Relaxed structures from a DFT study of P on Si's site in GeSi (F-43m); ordered model

They can include metastable forms, forms that only their symmetry keeps from distorting, and reference structures, such as a clean host or a free molecule. Many lattices were held, and may come from another functional.

A supercell with the defect (32 Ge, 1 P and 31 Si atoms, charge +1), relaxed in r2SCAN:
64
Lattice="0 11.1066 0 -11.1066 0 0 0 0 11.1066" pbc="T T T"
P -9.718 1.388 1.389
Si -4.165 1.388 1.389
Si -6.941 4.166 1.41
Si -1.39 4.165 1.368
Si -9.719 6.941 1.389
Si -4.165 6.941 1.389
Si -6.941 9.717 1.368
Si -1.39 9.717 1.41
Ge -5.543 2.779 2.778
Ge -0.007 2.785 2.784
Ge -8.328 5.564 2.778
Ge -2.772 5.55 2.781
Ge -5.557 8.334 2.781
Ge -0.001 8.32 2.778
Ge -8.322 11.1 2.784
Ge -2.786 11.105 2.778
Si -6.941 1.409 4.167
Si -1.39 1.367 4.166
Si -9.698 4.165 4.167
Si -4.164 4.167 4.168
Si -6.939 6.943 4.168
Si -1.392 6.94 4.168
Si -9.74 9.717 4.166
Si -4.167 9.715 4.168
Ge -2.772 2.782 5.549
Ge -0.004 5.55 5.549
Ge -8.325 8.334 5.549
Ge -5.556 11.103 5.549
Ge -8.328 2.779 5.563
Ge -5.551 5.555 5.555
Ge -2.778 8.329 5.555
Ge -0.001 11.105 5.563
Si -9.719 1.388 6.942
Si -4.165 1.388 6.942
Si -6.939 4.167 6.944
Si -1.392 4.167 6.941
Si -9.719 6.941 6.942
Si -4.165 6.941 6.942
Si -6.939 9.715 6.941
Si -1.392 9.715 6.944
Ge -5.557 2.782 8.333
Ge -0.001 2.779 8.319
Ge -8.325 5.55 8.333
Ge -2.778 5.555 8.328
Ge -5.551 8.329 8.328
Ge -0.004 8.334 8.333
Ge -8.328 11.105 8.32
Ge -2.772 11.102 8.333
Si -6.941 1.367 9.718
Si -1.39 1.409 9.718
Si -9.74 4.166 9.718
Si -4.167 4.167 9.716
Si -6.939 6.94 9.716
Si -1.392 6.943 9.716
Si -9.698 9.717 9.718
Si -4.164 9.715 9.716
Ge -8.322 2.785 11.098
Ge -2.786 2.779 11.104
Ge -5.556 5.55 11.102
Ge -0.001 5.564 11.104
Ge -8.328 8.321 11.104
Ge -2.772 8.334 11.101
Ge -5.543 11.105 11.104
Ge -0.007 11.1 11.099

A supercell with the defect (108 Ge, 1 P and 107 Si atoms, charge +1), relaxed in r2SCAN:
216
Lattice="0 16.6599 0 -16.6599 0 0 0 0 16.6599" pbc="T T T"
Ge -5.556 -0.001 -0.001
Ge -5.554 5.555 0
Ge -8.331 8.329 -0.001
Ge -2.777 8.332 0
Ge -11.105 11.106 0
Ge -5.55 11.109 -0.001
Ge -0.001 11.104 -0.001
Ge -8.328 13.883 0
P -15.27 1.39 1.387
Si -9.711 1.388 1.388
Si -4.172 1.388 1.389
Si -12.494 4.166 1.409
Si -6.942 4.166 1.389
Si -1.388 4.165 1.367
Si -15.271 6.949 1.388
Si -9.722 6.938 1.391
Si -4.161 6.937 1.387
Si -12.494 9.718 1.389
Si -6.942 9.718 1.389
Si -1.39 9.718 1.389
Si -15.272 12.488 1.389
Si -9.723 12.499 1.387
Si -4.161 12.498 1.391
Si -12.495 15.272 1.367
Si -6.942 15.27 1.389
Si -1.39 15.27 1.412
Ge -8.327 -0.001 2.777
Ge -11.093 2.779 2.777
Ge -5.556 2.778 2.777
Ge -0.007 2.782 2.783
Ge -2.771 5.547 2.781
Ge -13.881 5.567 2.777
Ge -8.328 5.555 2.776
Ge -11.105 8.332 2.776
Ge -5.551 8.327 2.776
Ge -0.001 8.333 2.777
Ge -13.882 11.104 2.777
Ge -8.332 11.109 2.776
Ge -2.778 11.105 2.777
Ge -11.113 13.889 2.781
Ge -5.555 13.882 2.777
Ge -0.003 13.869 2.779
Ge -13.878 16.653 2.783
Ge -2.791 16.657 2.779
Si -12.495 1.41 4.165
Si -6.942 1.388 4.167
Si -1.39 1.365 4.166
Si -15.25 4.165 4.165
Si -9.713 4.17 4.17
Si -4.167 4.163 4.164
Si -12.49 6.947 4.17
Si -6.941 6.942 4.166
Si -1.388 6.942 4.164
Si -15.272 9.718 4.167
Si -9.718 9.719 4.166
Si -4.167 9.716 4.166
Si -12.496 12.493 4.164
Si -6.943 12.493 4.166
Si -1.395 12.488 4.171
Si -15.295 15.27 4.166
Si -9.718 15.272 4.164
Si -4.172 15.265 4.171
Ge -2.771 2.782 5.547
Ge -0.004 5.547 5.547
Ge -13.878 13.889 5.547
Ge -11.112 16.656 5.547
Ge -5.555 0 5.555
Ge -13.881 2.779 5.566
Ge -8.328 2.777 5.554
Ge -11.104 5.556 5.555
Ge -5.553 5.554 5.553
Ge -13.883 8.332 5.554
Ge -8.329 8.331 5.553
Ge -2.777 8.329 5.554
Ge -11.106 11.107 5.553
Ge -5.554 11.106 5.554
Ge 0 11.105 5.555
Ge -8.33 13.883 5.554
Ge -2.779 13.881 5.556
Ge -0.003 16.657 5.567
Si -15.272 1.388 6.949
Si -9.723 1.39 6.938
Si -4.161 1.385 6.938
Si -12.49 4.169 6.947
Si -6.941 4.165 6.943
Si -1.388 4.163 6.943
Si -15.27 6.937 6.938
Si -9.717 6.943 6.943
Si -4.166 6.941 6.942
Si -12.495 9.719 6.943
Si -6.942 9.718 6.943
Si -1.389 9.716 6.943
Si -15.275 12.498 6.938
Si -9.719 12.494 6.942
Si -4.168 12.492 6.944
Si -12.496 15.272 6.943
Si -6.943 15.27 6.943
Si -1.395 15.265 6.949
Ge -13.882 -0.001 8.332
Ge -8.332 0 8.327
Ge -2.778 0 8.332
Ge -11.105 2.777 8.331
Ge -5.55 2.777 8.327
Ge -0.001 2.778 8.332
Ge -13.883 5.555 8.331
Ge -8.329 5.554 8.33
Ge -2.777 5.554 8.329
Ge -11.106 8.331 8.33
Ge -5.553 8.33 8.33
Ge 0 8.327 8.327
Ge -13.883 11.109 8.327
Ge -8.33 11.107 8.33
Ge -2.777 11.106 8.331
Ge -11.106 13.883 8.329
Ge -5.554 13.883 8.331
Ge 0 13.882 8.332
Si -12.494 1.388 9.718
Si -6.942 1.387 9.718
Si -1.39 1.388 9.719
Si -15.272 4.166 9.718
Si -9.718 4.165 9.719
Si -4.166 4.165 9.718
Si -12.495 6.942 9.719
Si -6.942 6.942 9.718
Si -1.389 6.942 9.718
Si -15.272 9.718 9.718
Si -9.718 9.718 9.718
Si -4.166 9.718 9.719
Si -12.495 12.494 9.718
Si -6.942 12.494 9.719
Si -1.389 12.493 9.72
Si -15.272 15.27 9.719
Si -9.718 15.271 9.718
Si -4.167 15.27 9.72
Ge -11.105 0.001 11.105
Ge -5.551 0 11.109
Ge -0.001 -0.001 11.104
Ge -13.882 2.778 11.103
Ge -8.331 2.778 11.108
Ge -2.777 2.777 11.105
Ge -11.105 5.555 11.106
Ge -5.553 5.554 11.105
Ge 0.001 5.555 11.105
Ge -13.882 8.329 11.108
Ge -8.329 8.331 11.106
Ge -2.776 8.331 11.106
Ge -11.106 11.106 11.105
Ge -5.553 11.107 11.106
Ge 0 11.109 11.109
Ge -13.883 13.883 11.105
Ge -8.329 13.883 11.106
Ge -2.777 13.883 11.107
Si -15.271 1.388 12.488
Si -9.722 1.386 12.499
Si -4.161 1.39 12.499
Si -12.495 4.164 12.493
Si -6.942 4.165 12.494
Si -1.393 4.17 12.49
Si -15.274 6.938 12.498
Si -9.718 6.942 12.494
Si -4.167 6.943 12.494
Si -12.495 9.718 12.494
Si -6.942 9.718 12.495
Si -1.389 9.719 12.495
Si -15.27 12.499 12.499
Si -9.717 12.493 12.494
Si -4.166 12.494 12.495
Si -12.49 15.267 12.49
Si -6.941 15.271 12.495
Si -1.388 15.272 12.495
Ge -13.881 -0.001 13.87
Ge -8.328 0.001 13.882
Ge -11.111 2.783 13.887
Ge -5.554 2.777 13.882
Ge -0.001 2.779 13.87
Ge -13.877 5.549 13.887
Ge -8.329 5.555 13.882
Ge -2.778 5.556 13.881
Ge -11.105 8.331 13.882
Ge -5.553 8.331 13.882
Ge 0.001 8.332 13.882
Ge -13.883 11.106 13.882
Ge -8.329 11.106 13.882
Ge -2.777 11.107 13.883
Ge -11.104 13.882 13.881
Ge -5.553 13.883 13.883
Ge -0.004 13.889 13.889
Ge -2.771 16.656 13.889
Si -12.494 1.367 15.271
Si -6.942 1.388 15.271
Si -1.388 1.41 15.272
Si -15.293 4.166 15.271
Si -9.716 4.164 15.272
Si -4.171 4.169 15.267
Si -12.495 6.944 15.272
Si -6.942 6.942 15.271
Si -1.393 6.947 15.267
Si -15.272 9.718 15.271
Si -9.718 9.718 15.271
Si -4.166 9.719 15.272
Si -12.49 12.489 15.267
Si -6.941 12.494 15.272
Si -1.388 12.493 15.273
Si -15.25 15.272 15.272
Si -9.713 15.267 15.267
Si -4.167 15.272 15.273
Ge -11.093 -0.001 16.658
Ge -13.875 2.785 16.651
Ge -8.326 2.778 16.658
Ge -2.789 2.779 16.658
Ge -11.11 5.549 16.654
Ge -0.001 5.567 16.658
Ge -13.882 8.333 16.658
Ge -13.881 13.871 16.658
Ge -2.771 13.889 16.655
Ge -0.007 16.653 16.655

A supercell with the defect (32 Ge, 1 P and 31 Si atoms, charge +1), relaxed in HSE06 with r2SCAN's correction to the forces for the k-mesh:
64
Lattice="0 11.0927 0 -11.0927 0 0 0 0 11.0927" pbc="T T T"
P -9.707 1.386 1.388
Si -4.161 1.386 1.387
Si -6.933 4.16 1.408
Si -1.388 4.16 1.366
Si -9.707 6.932 1.387
Si -4.161 6.932 1.387
Si -6.933 9.705 1.366
Si -1.388 9.705 1.408
Ge -2.782 -0.001 2.774
Ge -5.535 2.776 2.774
Ge -0.005 2.78 2.779
Ge -2.768 5.543 2.777
Ge -8.317 5.557 2.774
Ge -5.55 8.324 2.777
Ge -0.001 8.311 2.774
Ge -8.312 11.087 2.779
Si -6.933 1.407 4.161
Si -1.388 1.365 4.161
Si -9.686 4.16 4.161
Si -4.159 4.162 4.163
Si -6.931 6.934 4.164
Si -1.39 6.931 4.163
Si -9.727 9.705 4.161
Si -4.162 9.703 4.163
Ge -2.768 2.778 5.542
Ge -5.544 5.549 5.547
Ge -0.004 5.543 5.542
Ge -8.315 8.324 5.542
Ge -2.774 8.319 5.547
Ge -5.549 11.089 5.542
Ge -0.001 -0.001 5.555
Ge -8.317 2.776 5.556
Si -9.707 1.386 6.934
Si -4.161 1.386 6.934
Si -6.931 4.162 6.936
Si -1.39 4.162 6.932
Si -9.707 6.932 6.934
Si -4.161 6.932 6.934
Si -6.931 9.702 6.932
Si -1.39 9.703 6.935
Ge -5.55 2.778 8.323
Ge -0.001 2.776 8.309
Ge -8.314 5.543 8.323
Ge -2.774 5.549 8.317
Ge -5.544 8.318 8.317
Ge -0.004 8.324 8.323
Ge -8.317 11.092 8.309
Ge -2.769 11.089 8.323
Si -6.933 1.365 9.706
Si -1.388 1.407 9.706
Si -9.728 4.16 9.706
Si -4.162 4.162 9.704
Si -6.931 6.931 9.704
Si -1.39 6.934 9.704
Si -9.686 9.705 9.706
Si -4.159 9.702 9.704
Ge -8.313 2.78 11.086
Ge -2.783 2.776 11.09
Ge -5.55 5.543 11.088
Ge -0.001 5.557 11.09
Ge -8.317 8.31 11.09
Ge -2.768 8.324 11.088
Ge -5.536 11.092 11.09
Ge -0.005 11.087 11.085

A supercell with the defect (32 Ge, 1 P and 31 Si atoms, charge +1), relaxed in PBEsol with r2SCAN's correction to the forces for the k-mesh:
64
Lattice="0 11.1205 0 -11.1205 0 0 0 0 11.1205" pbc="T T T"
P -9.73 1.39 1.39
Si -4.17 1.389 1.391
Si -6.95 4.171 1.412
Si -1.391 4.171 1.369
Si -4.171 6.95 1.391
Si -9.731 6.95 1.39
Si -6.95 9.729 1.369
Si -1.391 9.729 1.412
Ge -5.549 2.782 2.781
Ge -0.006 2.788 2.787
Ge -8.338 5.572 2.781
Ge -2.775 5.556 2.785
Ge -5.564 8.345 2.785
Ge -0.002 8.33 2.782
Ge -8.332 11.114 2.787
Ge -2.79 11.119 2.782
Si -6.95 1.411 4.172
Si -1.391 1.368 4.171
Si -9.71 4.171 4.171
Si -4.169 4.172 4.174
Si -1.394 6.948 4.174
Si -6.948 6.951 4.174
Si -9.752 9.729 4.172
Si -4.173 9.727 4.174
Ge -8.338 2.783 5.57
Ge -2.776 2.785 5.556
Ge -5.558 5.562 5.561
Ge -0.004 5.556 5.556
Ge -8.335 8.345 5.556
Ge -2.782 8.339 5.562
Ge -5.564 11.116 5.556
Ge -0.002 11.119 5.57
Si -1.394 4.172 6.949
Si -6.948 9.727 6.949
Si -9.731 1.389 6.95
Si -4.171 1.389 6.951
Si -6.948 4.173 6.952
Si -9.732 6.95 6.951
Si -4.171 6.949 6.951
Si -1.394 9.727 6.953
Ge -8.338 -0.001 8.329
Ge -5.564 2.786 8.344
Ge -0.001 2.782 8.329
Ge -8.335 5.557 8.344
Ge -2.781 5.562 8.338
Ge -5.558 8.339 8.338
Ge -0.005 8.345 8.344
Ge -2.775 11.116 8.344
Si -6.95 1.368 9.73
Si -1.391 1.411 9.73
Si -9.752 4.171 9.73
Si -4.172 4.173 9.728
Si -6.948 6.948 9.728
Si -1.394 6.951 9.728
Si -9.71 9.729 9.73
Si -4.169 9.727 9.728
Ge -5.549 -0.001 11.118
Ge -8.333 2.788 11.113
Ge -2.789 2.783 11.118
Ge -5.564 5.557 11.115
Ge -0.001 5.572 11.118
Ge -8.338 8.331 11.118
Ge -2.776 8.345 11.116
Ge -0.006 11.114 11.113
